Relaxed structures: BaCuGe3

In BaCuGe3, one Ba atom in 5 was replaced by K, Sr or La. All runs used one cell of 25 atoms, in which the atoms and the lattice relaxed.

BaCuGe3 (I4mm), relaxed in HSE06:
{"group": "I4mm", "cell": {"a": 4.532, "c": 10.347}, "sites": [["Ba", "2a", 0, 0, 0.9988], ["Cu", "2a", 0, 0, 0.3592], ["Ge", "2a", 0, 0, 0.6079], ["Ge", "4b", 0, 0.5, 0.2487]]}

BaCuGe3 (I4mm), relaxed in HISS:
{"group": "I4mm", "cell": {"a": 4.503, "c": 10.369}, "sites": [["Ba", "2a", 0, 0, 0.9983], ["Cu", "2a", 0, 0, 0.3602], ["Ge", "2a", 0, 0, 0.6084], ["Ge", "4b", 0, 0.5, 0.2482]]}

K substituting for Ba in BaCuGe3 (I4mm), 1 in 5, relaxed in r2SCAN:
{"group": "I4", "cell": {"a": 10.081, "c": 10.322}, "sites": [["Ba", "8c", 0.1, 0.6999, 0.5], ["Cu", "2a", 0, 0, 0.6421], ["Cu", "8c", 0.1004, 0.7001, 0.1433], ["Ge", "2a", 0, 0, 0.3936], ["Ge", "4b", 0, 0.5, 0.2501], ["Ge", "8c", 0.0991, 0.1986, 0.248], ["Ge", "8c", 0.0994, 0.199, 0.751], ["Ge", "8c", 0.0996, 0.7027, 0.8943], ["K", "2a", 0, 0, 0.0019]]}

K substituting for Ba in BaCuGe3 (I4mm), 1 in 5, relaxed in PBEsol:
{"group": "I4", "cell": {"a": 9.994, "c": 10.168}, "sites": [["Ba", "8c", 0.0999, 0.7, 0.4991], ["Cu", "2a", 0, 0, 0.6407], ["Cu", "8c", 0.1004, 0.6997, 0.1423], ["Ge", "2a", 0, 0, 0.3954], ["Ge", "4b", 0, 0.5, 0.2501], ["Ge", "8c", 0.0993, 0.1992, 0.7507], ["Ge", "8c", 0.0995, 0.1992, 0.248], ["Ge", "8c", 0.0999, 0.7024, 0.8964], ["K", "2a", 0, 0, 0.0017]]}

K substituting for Ba in BaCuGe3 (I4mm), 1 in 5, relaxed in HSE06:
{"group": "I4", "cell": {"a": 10.039, "c": 10.455}, "sites": [["Ba", "8c", 0.1001, 0.6997, 0.5014], ["Cu", "2a", 0, 0, 0.6384], ["Cu", "8c", 0.1001, 0.7002, 0.1399], ["Ge", "2a", 0, 0, 0.393], ["Ge", "4b", 0, 0.5, 0.2514], ["Ge", "8c", 0.0995, 0.1994, 0.7518], ["Ge", "8c", 0.0996, 0.1992, 0.25], ["Ge", "8c", 0.0998, 0.7024, 0.8934], ["K", "2a", 0, 0, 0.0039]]}

Sr substituting for Ba in BaCuGe3 (I4mm), 1 in 5, relaxed in r2SCAN:
{"group": "I4", "cell": {"a": 10.135, "c": 10.194}, "sites": [["Ba", "8c", 0.0996, 0.7003, 0.5005], ["Cu", "2a", 0, 0, 0.6451], ["Cu", "8c", 0.0989, 0.702, 0.1424], ["Ge", "2a", 0, 0, 0.3946], ["Ge", "4b", 0, 0.5, 0.2503], ["Ge", "8c", 0.098, 0.7023, 0.8935], ["Ge", "8c", 0.0983, 0.1964, 0.2488], ["Ge", "8c", 0.1008, 0.1991, 0.7513], ["Sr", "2a", 0, 0, 0.9978]]}

Sr substituting for Ba in BaCuGe3 (I4mm), 1 in 5, relaxed in PBEsol:
{"group": "I4", "cell": {"a": 10.043, "c": 10.058}, "sites": [["Ba", "8c", 0.0997, 0.7002, 0.4996], ["Cu", "2a", 0, 0, 0.644], ["Cu", "8c", 0.0992, 0.7015, 0.1419], ["Ge", "2a", 0, 0, 0.3965], ["Ge", "4b", 0, 0.5, 0.25], ["Ge", "8c", 0.0986, 0.7019, 0.8954], ["Ge", "8c", 0.0987, 0.1972, 0.2489], ["Ge", "8c", 0.1005, 0.1994, 0.7507], ["Sr", "2a", 0, 0, 0.9976]]}

Sr substituting for Ba in BaCuGe3 (I4mm), 1 in 5, relaxed in HSE06:
{"group": "I4", "cell": {"a": 10.099, "c": 10.312}, "sites": [["Ba", "8c", 0.0997, 0.7002, 0.5016], ["Cu", "2a", 0, 0, 0.6413], ["Cu", "8c", 0.0989, 0.702, 0.1396], ["Ge", "2a", 0, 0, 0.3938], ["Ge", "4b", 0, 0.5, 0.2514], ["Ge", "8c", 0.0981, 0.7021, 0.8928], ["Ge", "8c", 0.0987, 0.1971, 0.2506], ["Ge", "8c", 0.1009, 0.1991, 0.752], ["Sr", "2a", 0, 0, 0.0003]]}

La substituting for Ba in BaCuGe3 (I4mm), 1 in 5, relaxed in r2SCAN:
{"group": "I4", "cell": {"a": 10.189, "c": 10.049}, "sites": [["Ba", "8c", 0.0994, 0.7005, 0.5012], ["Cu", "2a", 0, 0, 0.6481], ["Cu", "8c", 0.0983, 0.7026, 0.1422], ["Ge", "2a", 0, 0, 0.3952], ["Ge", "4b", 0, 0.5, 0.2511], ["Ge", "8c", 0.0972, 0.7017, 0.8929], ["Ge", "8c", 0.0973, 0.194, 0.2485], ["Ge", "8c", 0.1016, 0.1987, 0.7522], ["La", "2a", 0, 0, 0.9905]]}

La substituting for Ba in BaCuGe3 (I4mm), 1 in 5, relaxed in PBEsol:
{"group": "I4", "cell": {"a": 10.089, "c": 9.92}, "sites": [["Ba", "8c", 0.0995, 0.7002, 0.5002], ["Cu", "2a", 0, 0, 0.647], ["Cu", "8c", 0.0988, 0.702, 0.1421], ["Ge", "2a", 0, 0, 0.3971], ["Ge", "4b", 0, 0.5, 0.2509], ["Ge", "8c", 0.0978, 0.195, 0.2485], ["Ge", "8c", 0.0981, 0.7015, 0.8945], ["Ge", "8c", 0.1011, 0.199, 0.7516], ["La", "2a", 0, 0, 0.9906]]}

La substituting for Ba in BaCuGe3 (I4mm), 1 in 5, relaxed in HSE06:
{"group": "I4", "cell": {"a": 10.167, "c": 10.134}, "sites": [["Ba", "8c", 0.0997, 0.7003, 0.502], ["Cu", "2a", 0, 0, 0.6451], ["Cu", "8c", 0.0984, 0.7028, 0.1399], ["Ge", "2a", 0, 0, 0.395], ["Ge", "4b", 0, 0.5, 0.2522], ["Ge", "8c", 0.0968, 0.7016, 0.892], ["Ge", "8c", 0.0971, 0.1941, 0.2501], ["Ge", "8c", 0.1019, 0.1983, 0.7529], ["La", "2a", 0, 0, 0.9918]]}

La substituting for Ba in BaCuGe3 (I4mm), 1 in 5, relaxed in HISS:
{"group": "I4", "cell": {"a": 10.118, "c": 10.132}, "sites": [["Ba", "8c", 0.0997, 0.7004, 0.5027], ["Cu", "2a", 0, 0, 0.6444], ["Cu", "8c", 0.0983, 0.7031, 0.1389], ["Ge", "2a", 0, 0, 0.3947], ["Ge", "4b", 0, 0.5, 0.2526], ["Ge", "8c", 0.0961, 0.7015, 0.8912], ["Ge", "8c", 0.0966, 0.1935, 0.2507], ["Ge", "8c", 0.1025, 0.1981, 0.7533], ["La", "2a", 0, 0, 0.9921]]}
